Relaxed structures: Pd6Ge2As

Films of Pd6Ge2As with (10-10) faces were cut to different thicknesses. Each has the bulk's composition, and bare surfaces. Indices refer to the conventional cell of the ordered crystal (P-62m). The in-plane lattice was held at the bulk's, and all atoms relaxed.

Pd6Ge2As (P-62m), relaxed in PBEsol:
{"group": "P-62m", "cell": {"a": 6.845, "c": 3.275}, "sites": [["As", "1b", 0, 0, 0.5], ["Ge", "2c", "1/3", "2/3", 0], ["Pd", "3f", 0, 0.2817, 0], ["Pd", "3g", 0, 0.6174, 0.5]]}

Pd6Ge2As (P-62m), relaxed in r2SCAN+rVV10:
{"group": "P-62m", "cell": {"a": 6.751, "c": 3.414}, "sites": [["As", "1b", 0, 0, 0.5], ["Ge", "2c", "1/3", "2/3", 0], ["Pd", "3f", 0, 0.2751, 0], ["Pd", "3g", 0, 0.611, 0.5]]}

The (10-10) surface of Pd6Ge2As (P-62m), 5.9 Å film, relaxed in r2SCAN:
9
Lattice="6.7624 0 0 0 3.4473 0 0 0 17.5366" pbc="T T F"
Pd 1.818 1.724 6.628
Ge 0.047 0 6.828
Pd 4.35 0 7.169
Pd 1.674 0 8.768
As 3.49 1.724 8.768
Pd 6.075 1.724 8.768
Pd 4.35 0 10.368
Ge 0.047 0 10.709
Pd 1.818 1.724 10.908

The (10-10) surface of Pd6Ge2As (P-62m), 5.9 Å film, relaxed in PBEsol:
9
Lattice="6.8446 0 0 0 3.2757 0 0 0 17.5366" pbc="T T F"
Pd 1.929 1.638 6.593
Ge 0.043 0 6.815
Pd 4.398 0 7.105
Pd 1.611 0 8.768
As 3.513 1.638 8.768
Pd 6.091 1.638 8.768
Pd 4.398 0 10.432
Ge 0.043 0 10.722
Pd 1.929 1.638 10.944

The (10-10) surface of Pd6Ge2As (P-62m), 5.9 Å film, relaxed in r2SCAN+rVV10:
9
Lattice="6.7512 0 0 0 3.4141 0 0 0 17.5366" pbc="T T F"
Pd 1.837 1.707 6.624
Ge 0.045 0 6.824
Pd 4.337 0 7.158
Pd 1.654 0 8.768
As 3.481 1.707 8.768
Pd 6.056 1.707 8.768
Pd 4.337 0 10.378
Ge 0.045 0 10.712
Pd 1.837 1.707 10.913

The (10-10) surface of Pd6Ge2As (P-62m), 11.9 Å film, relaxed in r2SCAN:
18
Lattice="6.7624 0 0 0 3.4473 0 0 0 23.4781" pbc="T T F"
Pd 1.836 1.724 6.737
Ge 0.06 0 6.895
Pd 4.36 0 7.161
As 3.44 1.724 8.694
Pd 6.046 1.724 8.772
Pd 1.584 0 8.951
Pd 4.275 0 10.369
Ge 6.733 0 10.779
Pd 2.096 1.724 11.199
Pd 5.477 1.724 12.279
Ge 3.352 0 12.7
Pd 0.894 0 13.11
Pd 4.966 0 14.527
Pd 2.665 1.724 14.706
As 0.059 1.724 14.784
Pd 0.979 0 16.317
Ge 3.441 0 16.584
Pd 5.217 1.724 16.741

The (10-10) surface of Pd6Ge2As (P-62m), 11.9 Å film, relaxed in PBEsol:
18
Lattice="6.8446 0 0 0 3.2757 0 0 0 23.4781" pbc="T T F"
Pd 1.972 1.638 6.667
Ge 0.092 0 6.848
Pd 4.463 0 7.039
As 3.491 1.638 8.637
Pd 6.077 1.638 8.773
Pd 1.563 0 8.917
Pd 4.29 0 10.365
Ge 6.78 0 10.765
Pd 2.072 1.638 11.167
Pd 5.494 1.638 12.311
Ge 3.358 0 12.713
Pd 0.868 0 13.113
Pd 4.985 0 14.561
Pd 2.655 1.638 14.706
As 0.068 1.638 14.841
Pd 1.041 0 16.439
Ge 3.515 0 16.63
Pd 5.394 1.638 16.811

The (10-10) surface of Pd6Ge2As (P-62m), 11.9 Å film, relaxed in r2SCAN+rVV10:
18
Lattice="6.7512 0 0 0 3.4141 0 0 0 23.4781" pbc="T T F"
Pd 1.859 1.707 6.734
Ge 0.065 0 6.893
Pd 4.358 0 7.154
As 3.436 1.707 8.699
Pd 6.031 1.707 8.787
Pd 1.576 0 8.95
Pd 4.26 0 10.374
Ge 6.716 0 10.778
Pd 2.078 1.707 11.192
Pd 5.454 1.707 12.286
Ge 3.341 0 12.7
Pd 0.885 0 13.104
Pd 4.951 0 14.528
Pd 2.656 1.707 14.692
As 0.06 1.707 14.779
Pd 0.983 0 16.324
Ge 3.441 0 16.585
Pd 5.234 1.707 16.744

The (10-10) surface of Pd6Ge2As (P-62m), 17.8 Å film, relaxed in r2SCAN:
27
Lattice="6.7624 0 0 0 3.4473 0 0 0 29.4196" pbc="T T F"
Pd 1.869 1.724 6.775
Ge 0.09 0 6.931
Pd 4.391 0 7.205
As 3.467 1.724 8.74
Pd 6.062 1.724 8.827
Pd 1.61 0 8.985
Pd 4.294 0 10.434
Ge 6.737 0 10.804
Pd 2.09 1.724 11.225
Pd 5.41 1.724 12.421
Ge 3.347 0 12.75
Pd 0.877 0 13.112
Pd 4.866 0 14.71
Pd 2.601 1.724 14.71
As 6.719 1.724 14.71
Pd 0.877 0 16.308
Ge 3.347 0 16.67
Pd 5.41 1.724 16.998
Pd 2.09 1.724 18.195
Ge 6.737 0 18.615
Pd 4.294 0 18.986
Pd 1.61 0 20.435
Pd 6.062 1.724 20.592
As 3.467 1.724 20.679
Pd 4.391 0 22.215
Ge 0.09 0 22.489
Pd 1.869 1.724 22.645

The (10-10) surface of Pd6Ge2As (P-62m), 17.8 Å film, relaxed in PBEsol:
27
Lattice="6.8446 0 0 0 3.2757 0 0 0 29.4196" pbc="T T F"
Pd 2.012 1.638 6.68
Ge 0.131 0 6.855
Pd 4.504 0 7.049
As 3.531 1.638 8.655
Pd 6.104 1.638 8.788
Pd 1.6 0 8.923
Pd 4.33 0 10.407
Ge 6.798 0 10.762
Pd 2.095 1.638 11.159
Pd 5.464 1.638 12.427
Ge 3.363 0 12.73
Pd 0.879 0 13.065
Pd 4.86 0 14.71
Pd 2.569 1.638 14.71
As 6.774 1.638 14.71
Pd 0.879 0 16.354
Ge 3.363 0 16.69
Pd 5.464 1.638 16.993
Pd 2.095 1.638 18.26
Ge 6.798 0 18.657
Pd 4.33 0 19.013
Pd 1.6 0 20.496
Pd 6.104 1.638 20.631
As 3.531 1.638 20.765
Pd 4.504 0 22.371
Ge 0.131 0 22.564
Pd 2.012 1.638 22.739

The (10-10) surface of Pd6Ge2As (P-62m), 17.8 Å film, relaxed in r2SCAN+rVV10:
27
Lattice="6.7512 0 0 0 3.4141 0 0 0 29.4196" pbc="T T F"
Pd 1.893 1.707 6.776
Ge 0.098 0 6.933
Pd 4.391 0 7.199
As 3.466 1.707 8.746
Pd 6.049 1.707 8.844
Pd 1.604 0 8.99
Pd 4.28 0 10.442
Ge 6.722 0 10.808
Pd 2.078 1.707 11.226
Pd 5.394 1.707 12.427
Ge 3.337 0 12.753
Pd 0.872 0 13.111
Pd 4.853 0 14.71
Pd 2.59 1.707 14.71
As 6.706 1.707 14.71
Pd 0.872 0 16.308
Ge 3.337 0 16.666
Pd 5.394 1.707 16.993
Pd 2.078 1.707 18.194
Ge 6.722 0 18.612
Pd 4.28 0 18.978
Pd 1.604 0 20.43
Pd 6.049 1.707 20.576
As 3.466 1.707 20.673
Pd 4.391 0 22.22
Ge 0.098 0 22.487
Pd 1.893 1.707 22.643
